Relaxed structures: Ta4NbN5

In Ta4NbN5, every N atom was replaced by C or P. Each began in the structure of Ta4NbN5, and the atoms and the lattice relaxed within its symmetry.

Ta4NbC5 (P-6m2), relaxed in r2SCAN:
{"group": "P-6m2", "cell": {"a": 3.047, "c": 14.322}, "sites": [["C", "1f", "2/3", "1/3", 0.5], ["C", "2i", "2/3", "1/3", 0.101], ["C", "2i", "2/3", "1/3", 0.3001], ["Nb", "1a", 0, 0, 0], ["Ta", "2g", 0, 0, 0.1999], ["Ta", "2g", 0, 0, 0.4]]}

Ta4NbP5 (P-6m2), relaxed in r2SCAN:
{"group": "P-6m2", "cell": {"a": 3.322, "c": 16.571}, "sites": [["Nb", "1a", 0, 0, 0], ["P", "1f", "2/3", "1/3", 0.5], ["P", "2i", "2/3", "1/3", 0.1004], ["P", "2i", "2/3", "1/3", 0.3002], ["Ta", "2g", 0, 0, 0.2003], ["Ta", "2g", 0, 0, 0.4001]]}

Ta4NbC5 (P-6m2), held on the lattice of Ta4NbN5, relaxed in PBEsol:
{"group": "P-6m2", "cell": {"a": 2.926, "c": 14.342}, "sites": [["C", "1f", "2/3", "1/3", 0.5], ["C", "2i", "2/3", "1/3", 0.1003], ["C", "2i", "2/3", "1/3", 0.3], ["Nb", "1a", 0, 0, 0], ["Ta", "2g", 0, 0, 0.2], ["Ta", "2g", 0, 0, 0.4]]}

Ta4NbC5 (P-6m2), held on the lattice of Ta4NbN5, relaxed in r2SCAN:
{"group": "P-6m2", "cell": {"a": 2.939, "c": 14.416}, "sites": [["C", "1f", "2/3", "1/3", 0.5], ["C", "2i", "2/3", "1/3", 0.1006], ["C", "2i", "2/3", "1/3", 0.3001], ["Nb", "1a", 0, 0, 0], ["Ta", "2g", 0, 0, 0.2], ["Ta", "2g", 0, 0, 0.4]]}
